Relaxed structures: InSn

In InSn, a fraction x of the Sn atoms was replaced by Pb. Every composition used one cell of 8 atoms with 4 of these sites, and the atoms and the lattice relaxed.

InSn (Fddd), relaxed in PBEsol (our DFT code) (doubtful: the k-mesh, or the interpolation on it, may be too coarse):
{"group": "Fddd", "origin": 2, "cell": {"a": 6.909, "b": 6.911, "c": 8.746}, "sites": [["In", "8b", 0.125, 0.125, 0.625], ["Sn", "8a", 0.125, 0.125, 0.125]]}

InSn (Fddd), relaxed in HISS (our DFT code) (doubtful: the k-mesh, or the interpolation on it, may be too coarse):
{"group": "Fddd", "origin": 2, "cell": {"a": 6.871, "b": 6.883, "c": 9.038}, "sites": [["In", "8a", 0.125, 0.125, 0.125], ["Sn", "8b", 0.125, 0.125, 0.625]]}

InSn (Fddd), relaxed in AM05 (SIESTA) (doubtful: the k-mesh, or the interpolation on it, may be too coarse):
{"group": "Fddd", "origin": 2, "cell": {"a": 6.987, "b": 6.997, "c": 8.715}, "sites": [["In", "8a", 0.125, 0.125, 0.125], ["Sn", "8b", 0.125, 0.125, 0.625]]}

In4Sn3Pb (C222), relaxed in HISS (our DFT code) (doubtful: the k-mesh, or the interpolation on it, may be too coarse):
{"group": "C222", "cell": {"a": 6.915, "b": 9.025, "c": 6.991}, "sites": [["In", "2b", 0, 0.5, 0], ["In", "2d", 0, 0, 0.5], ["In", "4k", 0.25, 0.25, 0.7456], ["Pb", "2a", 0, 0, 0], ["Sn", "2c", 0, 0.5, 0.5], ["Sn", "4k", 0.25, 0.25, 0.2617]]}

In4Sn3Pb (C222), relaxed in HSE06 (our DFT code) (doubtful: the k-mesh, or the interpolation on it, may be too coarse):
{"group": "C222", "cell": {"a": 6.944, "b": 9.059, "c": 7.009}, "sites": [["In", "2b", 0, 0.5, 0], ["In", "2d", 0, 0, 0.5], ["In", "4k", 0.25, 0.25, 0.7451], ["Pb", "2a", 0, 0, 0], ["Sn", "2c", 0, 0.5, 0.5], ["Sn", "4k", 0.25, 0.25, 0.2602]]}

In4Sn3Pb (C222), relaxed in AM05 (SIESTA) (doubtful: the k-mesh, or the interpolation on it, may be too coarse):
{"group": "C222", "cell": {"a": 6.897, "b": 9.039, "c": 6.965}, "sites": [["In", "2b", 0, 0.5, 0], ["In", "2d", 0, 0, 0.5], ["In", "4k", 0.25, 0.25, 0.7449], ["Pb", "2a", 0, 0, 0], ["Sn", "2c", 0, 0.5, 0.5], ["Sn", "4k", 0.25, 0.25, 0.2585]]}

In2SnPb (F222), relaxed in PBEsol (our DFT code) (doubtful: the k-mesh, or the interpolation on it, may be too coarse):
{"group": "F222", "cell": {"a": 6.85, "b": 6.9, "c": 9.175}, "sites": [["In", "4b", 0, 0, 0.5], ["In", "4c", 0.25, 0.25, 0.25], ["Pb", "4d", 0.25, 0.25, 0.75], ["Sn", "4a", 0, 0, 0]]}

In2SnPb (F222), relaxed in r2SCAN (our DFT code) (doubtful: the k-mesh, or the interpolation on it, may be too coarse):
{"group": "F222", "cell": {"a": 6.925, "b": 6.996, "c": 9.251}, "sites": [["In", "4b", 0, 0, 0.5], ["In", "4c", 0.25, 0.25, 0.25], ["Pb", "4d", 0.25, 0.25, 0.75], ["Sn", "4a", 0, 0, 0]]}

In2SnPb (F222), relaxed in HISS (our DFT code) (doubtful: the k-mesh, or the interpolation on it, may be too coarse):
{"group": "F222", "cell": {"a": 6.969, "b": 6.978, "c": 9.137}, "sites": [["In", "4b", 0, 0, 0.5], ["In", "4c", 0.25, 0.25, 0.25], ["Pb", "4d", 0.25, 0.25, 0.75], ["Sn", "4a", 0, 0, 0]]}

In2SnPb (F222), relaxed in HSE06 (our DFT code) (doubtful: the k-mesh, or the interpolation on it, may be too coarse):
{"group": "F222", "cell": {"a": 6.997, "b": 7.011, "c": 9.158}, "sites": [["In", "4b", 0, 0, 0.5], ["In", "4c", 0.25, 0.25, 0.25], ["Pb", "4d", 0.25, 0.25, 0.75], ["Sn", "4a", 0, 0, 0]]}

In2SnPb (F222), relaxed in AM05 (SIESTA) (doubtful: the k-mesh, or the interpolation on it, may be too coarse):
{"group": "F222", "cell": {"a": 6.908, "b": 6.96, "c": 9.202}, "sites": [["In", "4b", 0, 0, 0.5], ["In", "4c", 0.25, 0.25, 0.25], ["Pb", "4d", 0.25, 0.25, 0.75], ["Sn", "4a", 0, 0, 0]]}

In4SnPb3 (C222), relaxed in r2SCAN (our DFT code) (doubtful: the k-mesh, or the interpolation on it, may be too coarse):
{"group": "C222", "cell": {"a": 6.985, "b": 9.291, "c": 7.034}, "sites": [["In", "2b", 0, 0.5, 0], ["In", "2d", 0, 0, 0.5], ["In", "4k", 0.25, 0.25, 0.7582], ["Pb", "2c", 0, 0.5, 0.5], ["Pb", "4k", 0.25, 0.25, 0.2451], ["Sn", "2a", 0, 0, 0]]}

In4SnPb3 (C222), relaxed in HISS (our DFT code) (doubtful: the k-mesh, or the interpolation on it, may be too coarse):
{"group": "C222", "cell": {"a": 7.007, "b": 9.151, "c": 7.056}, "sites": [["In", "2b", 0, 0.5, 0], ["In", "2d", 0, 0, 0.5], ["In", "4k", 0.25, 0.25, 0.7567], ["Pb", "2c", 0, 0.5, 0.5], ["Pb", "4k", 0.25, 0.25, 0.2448], ["Sn", "2a", 0, 0, 0]]}

In4SnPb3 (C222), relaxed in HSE06 (our DFT code) (doubtful: the k-mesh, or the interpolation on it, may be too coarse):
{"group": "C222", "cell": {"a": 7.041, "b": 9.174, "c": 7.08}, "sites": [["In", "2b", 0, 0.5, 0], ["In", "2d", 0, 0, 0.5], ["In", "4k", 0.25, 0.25, 0.7565], ["Pb", "2c", 0, 0.5, 0.5], ["Pb", "4k", 0.25, 0.25, 0.2449], ["Sn", "2a", 0, 0, 0]]}

In4SnPb3 (C222), relaxed in AM05 (SIESTA) (doubtful: the k-mesh, or the interpolation on it, may be too coarse):
{"group": "C222", "cell": {"a": 6.966, "b": 9.243, "c": 6.994}, "sites": [["In", "2b", 0, 0.5, 0], ["In", "2d", 0, 0, 0.5], ["In", "4k", 0.25, 0.25, 0.7558], ["Pb", "2c", 0, 0.5, 0.5], ["Pb", "4k", 0.25, 0.25, 0.246], ["Sn", "2a", 0, 0, 0]]}

InPb (Fddd), relaxed in PBEsol (our DFT code) (doubtful: the k-mesh, or the interpolation on it, may be too coarse):
{"group": "Fddd", "origin": 2, "cell": {"a": 6.922, "b": 6.932, "c": 9.345}, "sites": [["In", "8a", 0.125, 0.125, 0.125], ["Pb", "8b", 0.125, 0.125, 0.625]]}

InPb (Fddd), relaxed in AM05 (SIESTA) (doubtful: the k-mesh, or the interpolation on it, may be too coarse):
{"group": "Fddd", "origin": 2, "cell": {"a": 7.002, "b": 7.004, "c": 9.338}, "sites": [["In", "8a", 0.125, 0.125, 0.125], ["Pb", "8b", 0.125, 0.125, 0.625]]}
